Relaxed structures: PbSb2O6

In PbSb2O6, every Pb atom was replaced by Ca, Sr or Ba. Each began in the structure of PbSb2O6, and the atoms and the lattice relaxed within its symmetry.

BaSb2O6 (P-31m), relaxed in PBE (Quantum ESPRESSO):
{"group": "P-31m", "cell": {"a": 5.404, "c": 5.86}, "sites": [["Ba", "1a", 0, 0, 0], ["O", "6k", 0, 0.3852, 0.3049], ["Sb", "2d", "1/3", "2/3", 0.5]]}

CaSb2O6 (P-31m), held on the lattice of PbSb2O6, relaxed in PBEsol (VASP):
{"group": "P-31m", "cell": {"a": 5.334, "c": 5.366}, "sites": [["Ca", "1a", 0, 0, 0], ["O", "6k", 0, 0.3696, 0.2924], ["Sb", "2d", "1/3", "2/3", 0.5]]}
